Relaxed structures: Na2PO8Cl

In Na2PO8Cl, every Cl atom was replaced by F, Br or I. Each began in the structure of Na2PO8Cl, and the atoms and the lattice relaxed within its symmetry.

Na2PO8Cl (P3), relaxed in PBEsol (VASP):
{"group": "P3", "cell": {"a": 5.949, "c": 10.125}, "sites": [["Cl", "1c", "2/3", "1/3", 0.7929], ["Na", "1b", "1/3", "2/3", 0.678], ["Na", "1c", "2/3", "1/3", 0.16], ["O", "1b", "1/3", "2/3", 0.4582], ["O", "1c", "2/3", "1/3", 0.936], ["O", "3d", 0.0543, 0.528, 0.255], ["O", "3d", 0.4607, 0.085, 0.7455], ["P", "1b", "1/3", "2/3", 0.3073]]}

Na2PO8Br (P3), held on the lattice of Na2PO8Cl, relaxed in PBEsol (VASP) (doubtful):
{"group": "P3", "cell": {"a": 5.96, "c": 10.104}, "sites": [["Br", "1c", "2/3", "1/3", 0.7874], ["Na", "1b", "1/3", "2/3", 0.6798], ["Na", "1c", "2/3", "1/3", 0.1687], ["O", "1b", "1/3", "2/3", 0.4613], ["O", "1c", "2/3", "1/3", 0.9486], ["O", "3d", 0.0548, 0.5323, 0.2584], ["O", "3d", 0.4072, 0.0744, 0.7342], ["P", "1b", "1/3", "2/3", 0.3103]]}
